Relaxed structures: ZrNb5

In ZrNb5, every Zr atom was replaced by Ti or Hf. Each began in the structure of ZrNb5, and the atoms and the lattice relaxed within its symmetry.

TiNb5 (P2/m), held on the lattice of ZrNb5, relaxed in PBE (ABINIT):
{"group": "P2/m", "cell": {"a": 2.94, "b": 4.678, "c": 8.233, "beta": 90.51}, "sites": [["Nb", "1e", 0.5, 0.5, 0], ["Nb", "2m", 0.1601, 0, 0.1671], ["Nb", "2n", 0.1343, 0.5, 0.6658], ["Ti", "1g", 0.5, 0, 0.5]]}
